Computed properties of Co2SiWO7 (Cm)

This crystal was modelled from Co2SnWO7 (Cm; itself made from Mn2V2O7 by substitution) by replacing Sn by Si.

We optimised the atoms and lattice with plane-wave PBEsol in GPAW, keeping the symmetry. We then ran the hybrid B3LYP (VASP) and mBJ (VASP) on the result. For comparison we relaxed it with the machine-learned potential PET-OMat-S.

Computing times, on virtual CPUs of a shared server
Method | k-points | One run
PBEsol (GPAW) | 5×5×5 | 4.2 min on 8 CPUs
mBJ (VASP) | 5×5×5 | not given
B3LYP (VASP) | 3×3×3 | not given
PET-OMat-S | n/a | under 1 s on 1 CPU
One run is the wall time to compute the 11-atom cell from scratch, at fixed geometry with those k-points, plus any analysis of its bands, orbitals and charges, which differs between methods.

Spin-orbit coupling is left out of the properties listed below, though the crystal holds W. The spins were started parallel, and another order may lie lower.

data_Co2SiWO7
_symmetry_space_group_name_H-M 'Cm'
_symmetry_Int_Tables_number 8
_cell_length_a 6.297
_cell_length_b 8.49
_cell_length_c 5.01
_cell_angle_alpha 90
_cell_angle_beta 101.44
_cell_angle_gamma 90
loop_
_atom_site_label
_atom_site_fract_x
_atom_site_fract_y
_atom_site_fract_z
O1 0.4893 0 0.4762
O2 0.2734 0.1619 0.7909
O3 0.2299 0.3239 0.1986
O4 0.0734 0 0.336
O5 0.8928 0 0.7656
Co1 0.0027 0.194 0.9673
Si1 0.2705 0 0.6101
W1 0.7618 0 0.3986

Co has 6 O at 1.96 to 2.45 Å; Si has 4 O at 1.64 to 1.66 Å; W has 5 O at 1.79 to 2.05 Å.

Property | Method and value
Band gap (eV) | PBEsol gives 0.07, B3LYP gives 3.66, mBJ gives 2.73
Formation energy (eV/atom) | PBEsol gives −1.688
Spin moment per atom (μB) | PBEsol gives 0.55, B3LYP gives 0.55, mBJ gives 0.55
Volume per atom (Å³) | PBEsol gives 11.93, PET-OMat-S gives 12.69

The PBEsol gap is so narrow that the bands may be crossed or inverted.

At 0 K, PET-OMat-S finds it unstable, with imaginary vibration at the zone centre (down to 25i cm⁻¹).